Crystal record: Pd5Sn (C2/m)

Pd5Sn was derived from Ag5Sn (C2/m) by replacing Ag by Au, then replacing Au by Pd.

Structure relaxed by r2SCAN in the program VASP. Also run on that structure: WC (GPAW). Relaxed separately: PBEsol (VASP) and the machine-learned potential MACE-MPA-0.

Computing times, on virtual CPUs of a shared Intel Xeon server
Method | k-points | One run
r2SCAN (VASP) | 8×8×7 | not given
r2SCAN (GPAW) | 8×8×7 | 5.5 min on 8 CPUs
PBEsol (VASP) | 8×8×7 | not given
WC (GPAW) | 8×8×7 | 5.4 min on 2 CPUs
OFR2 (VASP) | 8×8×7 | not given
MACE-MPA-0 | n/a | under 1 s on 1 CPU
PBEsol+DMFT (w2dynamics) | 8×8×8 | not given
One run is the wall time to compute the 6-atom cell from scratch, at fixed geometry with those k-points, plus any analysis of its bands, orbitals and charges, which differs between methods. DMFT's k-points and times are for primitive cells, which can have fewer atoms, and one run covers its bands and all the iterations of its loop.

The density of states is a broadened average over interpolated bands, and can be 20% or more from the value at the Fermi level itself.

The crystal is monoclinic (C2/m). Its primitive cell in JSON:
{"lattice_angstrom": [[2.4245, -4.2469, -0.0819], [2.4245, 4.2469, -0.0819], [-1.3787, 0.0, 4.6113]], "species": ["Pd", "Pd", "Pd", "Pd", "Pd", "Sn"], "fractional": [[0.0, 0.0, 0.0], [0.6666, 0.3334, 0.0], [0.3334, 0.6666, 0.0], [0.834, 0.166, 0.5], [0.166, 0.834, 0.5], [0.5, 0.5, 0.5]]}

At 0 K, MACE-MPA-0 finds no imaginary vibration in a supercell of 48 atoms.

Formation energy (eV/atom): r2SCAN gives −0.362, PBEsol gives −0.378, MACE-MPA-0 gives −0.353
Volume per atom (Å³): r2SCAN gives 15.67, PBEsol gives 15.26, MACE-MPA-0 gives 16.12
Bulk modulus (GPa): MACE-MPA-0 gives 151
Density of states at E_F (states/eV per atom): r2SCAN gives 0.54, PBEsol gives 0.60, WC gives 0.62

It has no band gap in r2SCAN, and the states at the Fermi level are mainly Pd d. Dynamical mean-field theory (PBEsol+DMFT in w2dynamics; U = 5.1 eV and J = 0.7 eV on Pd d) describes the paramagnet at 600 K. Such results depend on U and J. The paramagnet is a Fermi liquid. It has a mass enhancement of 1.1 and no large unscreened d moment.

A sample of this composition has been made, with a cell that fits Fm-3m (quoted by Knight and Rhys, 1959).